Relaxed structures: TaReMo2P4

Biaxial strain was applied to TaReMo2P4 in the (001) plane. Positive strain is tensile. Indices refer to the conventional cell of the ordered crystal (Pmm2). The atoms and the rest of the lattice relaxed, so that the only stress is the imposed one.

TaReMo2P4 (Pmm2), -2% biaxial strain in the (001) plane, relaxed in PBE (VASP):
{"group": "Pmm2", "cell": {"a": 3.134, "b": 3.189, "c": 11.58}, "sites": [["Mo", "1a", 0, 0, 0.9998], ["Mo", "1b", 0, 0.5, 0.7546], ["P", "1c", 0.5, 0, 0.1627], ["P", "1c", 0.5, 0, 0.671], ["P", "1d", 0.5, 0.5, 0.4125], ["P", "1d", 0.5, 0.5, 0.9167], ["Re", "1b", 0, 0.5, 0.2478], ["Ta", "1a", 0, 0, 0.5015]]}

TaReMo2P4 (Pmm2), -1% biaxial strain in the (001) plane, relaxed in PBE (VASP):
{"group": "Pmm2", "cell": {"a": 3.166, "b": 3.222, "c": 11.473}, "sites": [["Mo", "1a", 0, 0, 0.9996], ["Mo", "1b", 0, 0.5, 0.754], ["P", "1c", 0.5, 0, 0.1633], ["P", "1c", 0.5, 0, 0.6712], ["P", "1d", 0.5, 0.5, 0.4132], ["P", "1d", 0.5, 0.5, 0.9171], ["Re", "1b", 0, 0.5, 0.2475], ["Ta", "1a", 0, 0, 0.5008]]}

TaReMo2P4 (Pmm2), +1% biaxial strain in the (001) plane, relaxed in PBE (VASP):
{"group": "Pmm2", "cell": {"a": 3.23, "b": 3.287, "c": 11.262}, "sites": [["Mo", "1a", 0, 0, 0.9993], ["Mo", "1b", 0, 0.5, 0.753], ["P", "1c", 0.5, 0, 0.1647], ["P", "1c", 0.5, 0, 0.6715], ["P", "1d", 0.5, 0.5, 0.4141], ["P", "1d", 0.5, 0.5, 0.918], ["Re", "1b", 0, 0.5, 0.247], ["Ta", "1a", 0, 0, 0.4991]]}

TaReMo2P4 (Pmm2), +2% biaxial strain in the (001) plane, relaxed in PBE (VASP):
{"group": "Pmm2", "cell": {"a": 3.262, "b": 3.32, "c": 11.158}, "sites": [["Mo", "1a", 0, 0, 0.9994], ["Mo", "1b", 0, 0.5, 0.7525], ["P", "1c", 0.5, 0, 0.1657], ["P", "1c", 0.5, 0, 0.6715], ["P", "1d", 0.5, 0.5, 0.4143], ["P", "1d", 0.5, 0.5, 0.9185], ["Re", "1b", 0, 0.5, 0.2466], ["Ta", "1a", 0, 0, 0.4982]]}

TaReMo2P4 (Pmm2), +2% biaxial strain in the (001) plane, other dimensions held, relaxed in PBE (VASP):
{"group": "Pmm2", "cell": {"a": 3.262, "b": 3.32, "c": 11.367}, "sites": [["Mo", "1a", 0, 0, 0.9995], ["Mo", "1b", 0, 0.5, 0.753], ["P", "1c", 0.5, 0, 0.1649], ["P", "1c", 0.5, 0, 0.6714], ["P", "1d", 0.5, 0.5, 0.414], ["P", "1d", 0.5, 0.5, 0.918], ["Re", "1b", 0, 0.5, 0.247], ["Ta", "1a", 0, 0, 0.4989]]}
